Relaxed structures: C4H4GaI3N2

Biaxial strain was applied to C4H4GaI3N2 in the (010) plane. Positive strain is tensile. The atoms and the rest of the lattice relaxed, so that the only stress is the imposed one.

C4H4GaI3N2 (P-1), relaxed in r2SCAN+D3(BJ):
{"group": "P-1", "cell": {"a": 7.194, "b": 9.364, "c": 9.433, "alpha": 60.95, "beta": 79.65, "gamma": 88.18}, "sites": [["C", "2i", 0.0909, 0.6634, 0.0894], ["C", "2i", 0.1225, 0.832, 0.9976], ["C", "2i", 0.2976, 0.6576, 0.2517], ["C", "2i", 0.3245, 0.8268, 0.159], ["Ga", "2i", 0.1388, 0.3286, 0.3409], ["H", "2i", 0.0071, 0.4027, 0.9361], ["H", "2i", 0.051, 0.9009, 0.8947], ["H", "2i", 0.3681, 0.5864, 0.3546], ["H", "2i", 0.4182, 0.8921, 0.1891], ["I", "2i", 0.209, 0.7283, 0.6343], ["I", "2i", 0.2385, 0.2397, 0.6133], ["I", "2i", 0.343, 0.2484, 0.1462], ["N", "2i", 0.1801, 0.5772, 0.2156], ["N", "2i", 0.2387, 0.9143, 0.0316]]}

C4H4GaI3N2 (P-1), relaxed in rVV10:
{"group": "P-1", "cell": {"a": 7.153, "b": 9.302, "c": 9.373, "alpha": 61.13, "beta": 79.9, "gamma": 89.16}, "sites": [["C", "2i", 0.0831, 0.6603, 0.0917], ["C", "2i", 0.116, 0.8311, 0.9973], ["C", "2i", 0.2964, 0.6588, 0.2519], ["C", "2i", 0.3241, 0.8301, 0.1571], ["Ga", "2i", 0.1368, 0.3192, 0.3468], ["H", "2i", 0.0189, 0.4082, 0.9314], ["H", "2i", 0.0424, 0.8992, 0.8944], ["H", "2i", 0.3692, 0.5885, 0.3549], ["H", "2i", 0.4203, 0.8981, 0.1859], ["I", "2i", 0.2184, 0.7458, 0.626], ["I", "2i", 0.2431, 0.2371, 0.6216], ["I", "2i", 0.3495, 0.2472, 0.1426], ["N", "2i", 0.1755, 0.575, 0.2178], ["N", "2i", 0.2363, 0.9169, 0.0289]]}

C4H4GaI3N2 (P-1), relaxed in r2SCAN+D4:
{"group": "P-1", "cell": {"a": 7.219, "b": 9.39, "c": 9.454, "alpha": 60.92, "beta": 79.62, "gamma": 88.0}, "sites": [["C", "2i", 0.0923, 0.664, 0.0889], ["C", "2i", 0.1237, 0.8322, 0.9974], ["C", "2i", 0.2979, 0.6575, 0.2513], ["C", "2i", 0.3247, 0.8261, 0.1588], ["Ga", "2i", 0.1393, 0.3299, 0.3402], ["H", "2i", 0.0052, 0.4014, 0.9369], ["H", "2i", 0.0526, 0.9012, 0.8947], ["H", "2i", 0.368, 0.5861, 0.3541], ["H", "2i", 0.4181, 0.8908, 0.1891], ["I", "2i", 0.2073, 0.7256, 0.6355], ["I", "2i", 0.2385, 0.2402, 0.6124], ["I", "2i", 0.3424, 0.2483, 0.1469], ["N", "2i", 0.1809, 0.5777, 0.2151], ["N", "2i", 0.2394, 0.9138, 0.0316]]}

C4H4GaI3N2 (P-1), -1.2% biaxial strain in the (010) plane, relaxed in r2SCAN+D3(BJ):
{"group": "P-1", "cell": {"a": 7.105, "b": 9.333, "c": 9.377, "alpha": 61.17, "beta": 87.54, "gamma": 79.62}, "sites": [["C", "2i", 0.0934, 0.0864, 0.6636], ["C", "2i", 0.1238, 0.9959, 0.8314], ["C", "2i", 0.2996, 0.2538, 0.6553], ["C", "2i", 0.325, 0.1623, 0.8238], ["Ga", "2i", 0.1395, 0.3398, 0.3298], ["H", "2i", 0.0042, 0.9415, 0.4011], ["H", "2i", 0.0521, 0.8915, 0.901], ["H", "2i", 0.3705, 0.3581, 0.5834], ["H", "2i", 0.4179, 0.195, 0.8878], ["I", "2i", 0.2123, 0.6376, 0.7221], ["I", "2i", 0.2377, 0.6163, 0.2381], ["I", "2i", 0.3446, 0.1465, 0.2441], ["N", "2i", 0.1827, 0.2147, 0.5766], ["N", "2i", 0.2389, 0.0332, 0.9121]]}

C4H4GaI3N2 (P-1), -1.2% biaxial strain in the (010) plane, relaxed in rVV10:
{"group": "P-1", "cell": {"a": 7.063, "b": 9.266, "c": 9.326, "alpha": 61.46, "beta": 89.38, "gamma": 79.93}, "sites": [["C", "2i", 0.0854, 0.0891, 0.6611], ["C", "2i", 0.118, 0.9964, 0.8311], ["C", "2i", 0.2974, 0.2545, 0.659], ["C", "2i", 0.3245, 0.1614, 0.8295], ["Ga", "2i", 0.1369, 0.3444, 0.3219], ["H", "2i", 0.0162, 0.9366, 0.4068], ["H", "2i", 0.0446, 0.8921, 0.8992], ["H", "2i", 0.37, 0.3588, 0.5888], ["H", "2i", 0.4198, 0.1931, 0.8969], ["I", "2i", 0.2228, 0.6284, 0.7426], ["I", "2i", 0.2411, 0.6232, 0.2373], ["I", "2i", 0.3501, 0.139, 0.2477], ["N", "2i", 0.1774, 0.2169, 0.5759], ["N", "2i", 0.2374, 0.0313, 0.9162]]}

C4H4GaI3N2 (P-1), -1.2% biaxial strain in the (010) plane, relaxed in r2SCAN+D4:
{"group": "P-1", "cell": {"a": 7.126, "b": 9.359, "c": 9.399, "alpha": 61.13, "beta": 87.54, "gamma": 79.61}, "sites": [["C", "2i", 0.0935, 0.087, 0.6636], ["C", "2i", 0.1238, 0.9966, 0.8311], ["C", "2i", 0.2994, 0.2534, 0.6552], ["C", "2i", 0.325, 0.162, 0.8233], ["Ga", "2i", 0.1397, 0.3395, 0.3304], ["H", "2i", 0.004, 0.9408, 0.4009], ["H", "2i", 0.052, 0.8926, 0.9005], ["H", "2i", 0.3703, 0.3574, 0.5834], ["H", "2i", 0.4179, 0.1945, 0.8871], ["I", "2i", 0.211, 0.638, 0.7215], ["I", "2i", 0.2379, 0.6154, 0.2384], ["I", "2i", 0.3442, 0.1469, 0.2445], ["N", "2i", 0.1826, 0.2148, 0.5766], ["N", "2i", 0.2389, 0.0334, 0.9115]]}

C4H4GaI3N2 (P-1), -2.4% biaxial strain in the (010) plane, relaxed in r2SCAN+D3(BJ):
{"group": "P-1", "cell": {"a": 7.017, "b": 9.22, "c": 9.42, "alpha": 61.46, "beta": 88.42, "gamma": 79.62}, "sites": [["C", "2i", 0.0946, 0.0842, 0.6654], ["C", "2i", 0.1249, 0.9945, 0.8325], ["C", "2i", 0.3007, 0.2546, 0.659], ["C", "2i", 0.3258, 0.1641, 0.8267], ["Ga", "2i", 0.1394, 0.3376, 0.3345], ["H", "2i", 0.0034, 0.9451, 0.3997], ["H", "2i", 0.0531, 0.8892, 0.9011], ["H", "2i", 0.3718, 0.3596, 0.5881], ["H", "2i", 0.4182, 0.1987, 0.8912], ["I", "2i", 0.2167, 0.6392, 0.7204], ["I", "2i", 0.2362, 0.6175, 0.2419], ["I", "2i", 0.345, 0.1414, 0.2499], ["N", "2i", 0.184, 0.2134, 0.5797], ["N", "2i", 0.2399, 0.0338, 0.9137]]}

C4H4GaI3N2 (P-1), -2.4% biaxial strain in the (010) plane, relaxed in rVV10:
{"group": "P-1", "cell": {"a": 6.978, "b": 9.154, "c": 9.368, "alpha": 118.23, "beta": 90.71, "gamma": 100.07}, "sites": [["C", "2i", 0.0856, 0.9124, 0.662], ["C", "2i", 0.1189, 0.0045, 0.8315], ["C", "2i", 0.297, 0.7439, 0.6628], ["C", "2i", 0.3246, 0.8363, 0.8328], ["Ga", "2i", 0.1362, 0.6573, 0.3258], ["H", "2i", 0.0165, 0.0606, 0.4069], ["H", "2i", 0.0457, 0.1095, 0.8983], ["H", "2i", 0.3689, 0.6387, 0.594], ["H", "2i", 0.4194, 0.8028, 0.9011], ["I", "2i", 0.2279, 0.3714, 0.7448], ["I", "2i", 0.2397, 0.3757, 0.2419], ["I", "2i", 0.3504, 0.8666, 0.2546], ["N", "2i", 0.1772, 0.7837, 0.5785], ["N", "2i", 0.2384, 0.9678, 0.9178]]}

C4H4GaI3N2 (P-1), -2.4% biaxial strain in the (010) plane, relaxed in r2SCAN+D4:
{"group": "P-1", "cell": {"a": 7.038, "b": 9.245, "c": 9.438, "alpha": 61.44, "beta": 88.28, "gamma": 79.61}, "sites": [["C", "2i", 0.0946, 0.0848, 0.6651], ["C", "2i", 0.1248, 0.9952, 0.8319], ["C", "2i", 0.3004, 0.2545, 0.6583], ["C", "2i", 0.3254, 0.1642, 0.8256], ["Ga", "2i", 0.1396, 0.3374, 0.3347], ["H", "2i", 0.0032, 0.9444, 0.3996], ["H", "2i", 0.053, 0.8903, 0.9004], ["H", "2i", 0.3714, 0.3592, 0.5875], ["H", "2i", 0.4177, 0.1986, 0.8898], ["I", "2i", 0.2155, 0.6398, 0.7195], ["I", "2i", 0.2364, 0.6167, 0.2417], ["I", "2i", 0.3446, 0.142, 0.2496], ["N", "2i", 0.1839, 0.2136, 0.5793], ["N", "2i", 0.2395, 0.0343, 0.9127]]}

C4H4GaI3N2 (P-1), -3.6% biaxial strain in the (010) plane, relaxed in r2SCAN+D3(BJ):
{"group": "P-1", "cell": {"a": 6.929, "b": 9.107, "c": 9.45, "alpha": 61.71, "beta": 89.1, "gamma": 79.61}, "sites": [["C", "2i", 0.0946, 0.0822, 0.6673], ["C", "2i", 0.1243, 0.993, 0.8339], ["C", "2i", 0.2999, 0.2562, 0.6631], ["C", "2i", 0.3239, 0.1665, 0.8302], ["Ga", "2i", 0.1412, 0.3355, 0.3389], ["H", "2i", 0.003, 0.9484, 0.3985], ["H", "2i", 0.0526, 0.8865, 0.9014], ["H", "2i", 0.371, 0.3623, 0.5933], ["H", "2i", 0.4149, 0.2031, 0.8954], ["I", "2i", 0.2188, 0.6402, 0.7208], ["I", "2i", 0.2374, 0.6186, 0.2451], ["I", "2i", 0.3476, 0.1349, 0.257], ["N", "2i", 0.1842, 0.2128, 0.5829], ["N", "2i", 0.2383, 0.0344, 0.9159]]}

C4H4GaI3N2 (P-1), -3.6% biaxial strain in the (010) plane, relaxed in rVV10:
{"group": "P-1", "cell": {"a": 6.893, "b": 9.042, "c": 9.386, "alpha": 117.99, "beta": 91.42, "gamma": 100.07}, "sites": [["C", "2i", 0.0845, 0.9139, 0.6623], ["C", "2i", 0.1173, 0.0057, 0.8316], ["C", "2i", 0.2952, 0.742, 0.6654], ["C", "2i", 0.3224, 0.8341, 0.835], ["Ga", "2i", 0.1378, 0.6586, 0.3282], ["H", "2i", 0.0177, 0.058, 0.4075], ["H", "2i", 0.044, 0.1118, 0.8974], ["H", "2i", 0.367, 0.6354, 0.5976], ["H", "2i", 0.4166, 0.799, 0.904], ["I", "2i", 0.2301, 0.3725, 0.749], ["I", "2i", 0.241, 0.3741, 0.2441], ["I", "2i", 0.3529, 0.8719, 0.259], ["N", "2i", 0.1763, 0.7838, 0.58], ["N", "2i", 0.2367, 0.9674, 0.9188]]}

C4H4GaI3N2 (P-1), -3.6% biaxial strain in the (010) plane, relaxed in r2SCAN+D4:
{"group": "P-1", "cell": {"a": 6.95, "b": 9.132, "c": 9.47, "alpha": 61.69, "beta": 88.89, "gamma": 79.61}, "sites": [["C", "2i", 0.0949, 0.0826, 0.6673], ["C", "2i", 0.1245, 0.9936, 0.8335], ["C", "2i", 0.3001, 0.2558, 0.6624], ["C", "2i", 0.3241, 0.1663, 0.8291], ["Ga", "2i", 0.1413, 0.3352, 0.3394], ["H", "2i", 0.0026, 0.948, 0.398], ["H", "2i", 0.0528, 0.8875, 0.901], ["H", "2i", 0.3713, 0.3616, 0.5926], ["H", "2i", 0.4153, 0.2027, 0.8938], ["I", "2i", 0.2177, 0.6412, 0.7188], ["I", "2i", 0.2374, 0.6179, 0.2448], ["I", "2i", 0.3471, 0.1359, 0.2563], ["N", "2i", 0.1844, 0.2128, 0.5827], ["N", "2i", 0.2385, 0.0347, 0.9149]]}

C4H4GaI3N2 (P-1), -3.6% biaxial strain in the (010) plane, other dimensions held, relaxed in r2SCAN+D3(BJ):
{"group": "P-1", "cell": {"a": 6.935, "b": 9.107, "c": 9.287, "alpha": 61.58, "beta": 88.03, "gamma": 79.6}, "sites": [["C", "2i", 0.0912, 0.0848, 0.6627], ["C", "2i", 0.1209, 0.9938, 0.8318], ["C", "2i", 0.3001, 0.2568, 0.6568], ["C", "2i", 0.3241, 0.1652, 0.8265], ["Ga", "2i", 0.1395, 0.3405, 0.3289], ["H", "2i", 0.008, 0.9441, 0.4034], ["H", "2i", 0.0478, 0.8874, 0.901], ["H", "2i", 0.3728, 0.3628, 0.5852], ["H", "2i", 0.417, 0.2001, 0.8921], ["I", "2i", 0.2197, 0.636, 0.7273], ["I", "2i", 0.2379, 0.6224, 0.2371], ["I", "2i", 0.3485, 0.14, 0.2457], ["N", "2i", 0.1823, 0.2154, 0.5763], ["N", "2i", 0.2366, 0.0334, 0.9142]]}

C4H4GaI3N2 (P-1), -3.6% biaxial strain in the (010) plane, other dimensions held, relaxed in rVV10:
{"group": "P-1", "cell": {"a": 6.895, "b": 9.042, "c": 9.219, "alpha": 61.92, "beta": 89.25, "gamma": 79.91}, "sites": [["C", "2i", 0.0828, 0.087, 0.6599], ["C", "2i", 0.114, 0.9937, 0.8311], ["C", "2i", 0.2945, 0.2596, 0.6596], ["C", "2i", 0.3197, 0.1661, 0.8312], ["Ga", "2i", 0.1386, 0.3451, 0.3207], ["H", "2i", 0.0188, 0.9408, 0.4092], ["H", "2i", 0.0402, 0.8864, 0.899], ["H", "2i", 0.3677, 0.3668, 0.5894], ["H", "2i", 0.4133, 0.2009, 0.9], ["I", "2i", 0.2273, 0.6273, 0.7483], ["I", "2i", 0.2438, 0.6292, 0.2359], ["I", "2i", 0.3559, 0.1315, 0.2497], ["N", "2i", 0.1756, 0.2184, 0.5751], ["N", "2i", 0.2324, 0.032, 0.9176]]}

C4H4GaI3N2 (P-1), -3.6% biaxial strain in the (010) plane, other dimensions held, relaxed in r2SCAN+D4:
{"group": "P-1", "cell": {"a": 6.956, "b": 9.133, "c": 9.309, "alpha": 61.59, "beta": 88.04, "gamma": 79.59}, "sites": [["C", "2i", 0.0917, 0.0851, 0.6631], ["C", "2i", 0.1215, 0.9943, 0.8317], ["C", "2i", 0.3002, 0.2562, 0.6569], ["C", "2i", 0.3245, 0.1649, 0.8262], ["Ga", "2i", 0.1394, 0.3398, 0.33], ["H", "2i", 0.0074, 0.9439, 0.4027], ["H", "2i", 0.0485, 0.8884, 0.9007], ["H", "2i", 0.3728, 0.3618, 0.5855], ["H", "2i", 0.4175, 0.1996, 0.8914], ["I", "2i", 0.2189, 0.6369, 0.7257], ["I", "2i", 0.2377, 0.6212, 0.2377], ["I", "2i", 0.3478, 0.1404, 0.2461], ["N", "2i", 0.1825, 0.2151, 0.5768], ["N", "2i", 0.2372, 0.0337, 0.9138]]}
